Computed properties of Sr2SnP2 (Immm)

Sr2SnP2 was modelled from Sr2SnBi2 (Immm) by replacing Bi by P.

How was it computed?
r2SCAN: meta-GGA DFT (VASP), gave the structure
HSE06: hybrid DFT (VASP), at the r2SCAN geometry
PBEsol: plane-wave DFT (VASP), relaxed for itself

Computing times, on virtual CPUs of a shared Intel Xeon server
Method | k-points | One run
r2SCAN (VASP) | 9×9×9 | 3.1 min on 4 CPUs
PBEsol (VASP) | 9×9×9 | 3.1 min on 1 CPU
HSE06 (VASP) | 8×8×8 | 29 min on 16 CPUs
RPA@r2SCAN (VASP) | n/a | 87 min on 16 CPUs
One run is the wall time to compute the 5-atom cell from scratch, at fixed geometry with those k-points, plus any analysis of its bands, orbitals and charges, which differs between methods. HSE06 (VASP) takes its exact exchange from every second k-point along each axis. The RPA's time for a cell covers about twenty starts of its program, on the primitive cell and several k-meshes, which count as one run.

The formation energy's elemental references include orthorhombic P. HSE06 tends to make a metal's bands too wide and its moments too large, so a GGA is often nearer to measurement. The density of states is a broadened average over interpolated bands, and can be 20% or more from the value at the Fermi level itself.

Where are the atoms?
The crystal is orthorhombic (Immm). Its primitive cell in JSON:
{"lattice_angstrom": [[-2.2144, 3.171, 4.5853], [2.2144, -3.171, 4.5853], [2.2144, 3.171, -4.5853]], "species": ["Sr", "Sr", "Sn", "P", "P"], "fractional": [[0.2868, 0.2868, 0.0], [0.7132, 0.7132, 0.0], [0.0, 0.5, 0.5], [0.3185, 0.0, 0.3185], [0.6815, 0.0, 0.6815]]}

What does the calculation predict?
Method | Formation energy (eV/atom) | Volume per atom (Å³) | Density of states at E_F (states/eV per atom)
r2SCAN | −0.881 | 25.76 | 0.28
HSE06 | n/a | n/a | 0.22
PBEsol | −0.829 | 24.70 | 0.33

It has no band gap in r2SCAN, and the states at the Fermi level are mainly P p, Sn p and Sr d. It has none in HSE06 either.

What is known of its stability?
At 0 K, the machine-learned potential PET-OMAD-S finds no imaginary vibration in a supercell of 40 atoms. The RPA's numerical error is about 5 meV per atom in a crystal with a clear gap and 15 in one without, or at times three times that, so it doesn't resolve smaller differences. In RPA@r2SCAN (VASP), at the r2SCAN geometry, this crystal's formation energy from the elements is −0.843 eV/atom.